Relaxed structures: TaW2Mo

Films of TaW2Mo with (110) faces were cut to different thicknesses. Each has the bulk's composition, and bare surfaces. The in-plane lattice was held at the bulk's, and all atoms relaxed.

TaW2Mo (Fm-3m), relaxed in r2SCAN+SOC:
{"group": "Fm-3m", "cell": {"a": 6.384}, "sites": [["Mo", "4b", 0, 0, 0.5], ["Ta", "4a", 0, 0, 0], ["W", "8c", 0.25, 0.25, 0.25]]}

The (110) surface of TaW2Mo (Fm-3m), 4.5 Å film, relaxed in r2SCAN:
8
Lattice="4.5128 0 0 0 6.3821 0 0 0 15.2442" pbc="T T F"
Ta 2.256 3.191 6.437
W 0 1.512 6.588
W 0 4.87 6.588
Mo 2.256 0 6.694
Mo 0 3.191 8.55
W 2.256 1.679 8.657
W 2.256 4.703 8.657
Ta 0 0 8.808

The (110) surface of TaW2Mo (Fm-3m), 4.5 Å film, relaxed in PBEsol:
8
Lattice="4.4885 0 0 0 6.3477 0 0 0 15.2442" pbc="T T F"
Ta 2.244 3.174 6.446
W 0 1.51 6.596
W 0 4.838 6.596
Mo 2.244 0 6.698
Mo 0 3.174 8.546
W 2.244 1.664 8.648
W 2.244 4.684 8.648
Ta 0 0 8.798

The (110) surface of TaW2Mo (Fm-3m), 4.5 Å film, relaxed in r2SCAN+SOC:
8
Lattice="4.5141 0 0 0 6.3839 0 0 0 15.2442" pbc="T T F"
Ta 2.257 3.192 6.44
W 0 1.515 6.591
W 0 4.869 6.591
Mo 2.257 0 6.688
Mo 0 3.192 8.556
W 2.257 1.677 8.654
W 2.257 4.707 8.654
Ta 0 0 8.805

The (110) surface of TaW2Mo (Fm-3m), 6.7 Å film, relaxed in r2SCAN:
12
Lattice="4.5128 0 0 0 6.3821 0 0 0 17.4885" pbc="T T F"
Ta 2.256 3.191 6.464
Mo 2.256 0 6.595
W 0 1.575 6.564
W 0 4.807 6.564
Ta 0 0 8.744
W 2.256 1.623 8.744
Mo 0 3.191 8.744
W 2.256 4.759 8.744
Mo 2.256 0 10.893
W 0 1.575 10.924
W 0 4.807 10.924
Ta 2.256 3.191 11.024

The (110) surface of TaW2Mo (Fm-3m), 6.7 Å film, relaxed in PBEsol:
12
Lattice="4.4885 0 0 0 6.3477 0 0 0 17.4885" pbc="T T F"
Ta 2.244 3.174 6.482
Mo 2.244 0 6.61
W 0 1.569 6.578
W 0 4.779 6.578
Ta 0 0 8.744
W 2.244 1.613 8.744
Mo 0 3.174 8.744
W 2.244 4.734 8.744
Mo 2.244 0 10.879
W 0 1.569 10.91
W 0 4.779 10.91
Ta 2.244 3.174 11.006

The (110) surface of TaW2Mo (Fm-3m), 6.7 Å film, relaxed in r2SCAN+SOC:
12
Lattice="4.5141 0 0 0 6.3839 0 0 0 17.4885" pbc="T T F"
Ta 2.257 3.192 6.462
Mo 2.257 0 6.592
W 0 1.575 6.565
W 0 4.808 6.565
Ta 0 0 8.744
W 2.257 1.623 8.744
Mo 0 3.192 8.744
W 2.257 4.761 8.744
Mo 2.257 0 10.896
W 0 1.575 10.924
W 0 4.808 10.924
Ta 2.257 3.192 11.027

The (110) surface of TaW2Mo (Fm-3m), 9.0 Å film, relaxed in r2SCAN:
16
Lattice="4.5128 0 0 0 6.3821 0 0 0 19.7328" pbc="T T F"
Ta 2.256 3.191 6.468
Mo 2.256 0 6.592
W 0 1.58 6.564
W 0 4.802 6.564
W 2.256 1.605 8.729
Mo 0 3.191 8.712
W 2.256 4.777 8.729
Ta 0 0 8.758
Mo 2.256 0 11.021
W 0 1.586 11.003
Ta 2.256 3.191 10.974
W 0 4.796 11.003
Mo 0 3.191 13.141
W 2.256 1.611 13.169
W 2.256 4.771 13.169
Ta 0 0 13.265

The (110) surface of TaW2Mo (Fm-3m), 9.0 Å film, relaxed in PBEsol:
16
Lattice="4.4885 0 0 0 6.3477 0 0 0 19.7328" pbc="T T F"
Ta 2.244 3.174 6.494
Mo 2.244 0 6.611
W 0 1.572 6.587
W 0 4.776 6.587
W 2.244 1.597 8.739
Mo 0 3.174 8.723
W 2.244 4.751 8.739
Ta 0 0 8.766
Mo 2.244 0 11.01
W 0 1.577 10.994
Ta 2.244 3.174 10.967
W 0 4.771 10.994
W 2.244 1.602 13.146
Mo 0 3.174 13.122
W 2.244 4.746 13.146
Ta 0 0 13.238

The (110) surface of TaW2Mo (Fm-3m), 9.0 Å film, relaxed in r2SCAN+SOC:
16
Lattice="4.5141 0 0 0 6.3839 0 0 0 19.7328" pbc="T T F"
Ta 2.257 3.192 6.464
Mo 2.257 0 6.588
W 0 1.58 6.565
W 0 4.804 6.565
W 2.257 1.606 8.727
Mo 0 3.192 8.712
W 2.257 4.778 8.727
Ta 0 0 8.757
Mo 2.257 0 11.021
W 0 1.586 11.006
Ta 2.257 3.192 10.975
W 0 4.798 11.006
Mo 0 3.192 13.145
W 2.257 1.612 13.168
W 2.257 4.772 13.168
Ta 0 0 13.269
